Relaxed structures: Ba2ZrSnO6

In Ba2ZrSnO6, every Sn atom was replaced by Ti, Hf or Pb. Each began in the structure of Ba2ZrSnO6, and the atoms and the lattice relaxed within its symmetry.

Ba2ZrSnO6 (P4/mmm), relaxed in SCAN (VASP):
{"group": "P4/mmm", "cell": {"a": 4.177, "c": 8.292}, "sites": [["Ba", "2h", 0.5, 0.5, 0.2533], ["O", "2e", 0, 0.5, 0.5], ["O", "2f", 0, 0.5, 0], ["O", "2g", 0, 0, 0.2531], ["Sn", "1b", 0, 0, 0.5], ["Zr", "1a", 0, 0, 0]]}

Ba2ZrTiO6 (P4/mmm), unstable to distortion according to a learned potential, relaxed in PBEsol (VASP):
{"group": "P4/mmm", "cell": {"a": 4.096, "c": 8.121}, "sites": [["Ba", "2h", 0.5, 0.5, 0.2608], ["O", "2e", 0, 0.5, 0.5], ["O", "2f", 0, 0.5, 0], ["O", "2g", 0, 0, 0.2617], ["Ti", "1b", 0, 0, 0.5], ["Zr", "1a", 0, 0, 0]]}

Ba2ZrTiO6 (P4/mmm), unstable to distortion according to a learned potential, relaxed in SCAN (VASP):
{"group": "P4/mmm", "cell": {"a": 4.115, "c": 8.16}, "sites": [["Ba", "2h", 0.5, 0.5, 0.2606], ["O", "2e", 0, 0.5, 0.5], ["O", "2f", 0, 0.5, 0], ["O", "2g", 0, 0, 0.262], ["Ti", "1b", 0, 0, 0.5], ["Zr", "1a", 0, 0, 0]]}

Ba2ZrPbO6 (P4/mmm), unstable to distortion according to a learned potential, relaxed in PBEsol (VASP):
{"group": "P4/mmm", "cell": {"a": 4.233, "c": 8.424}, "sites": [["Ba", "2h", 0.5, 0.5, 0.2482], ["O", "2e", 0, 0.5, 0.5], ["O", "2f", 0, 0.5, 0], ["O", "2g", 0, 0, 0.2442], ["Pb", "1b", 0, 0, 0.5], ["Zr", "1a", 0, 0, 0]]}

Ba2ZrPbO6 (P4/mmm), unstable to distortion according to a learned potential, relaxed in SCAN (VASP):
{"group": "P4/mmm", "cell": {"a": 4.246, "c": 8.451}, "sites": [["Ba", "2h", 0.5, 0.5, 0.2491], ["O", "2e", 0, 0.5, 0.5], ["O", "2f", 0, 0.5, 0], ["O", "2g", 0, 0, 0.2448], ["Pb", "1b", 0, 0, 0.5], ["Zr", "1a", 0, 0, 0]]}
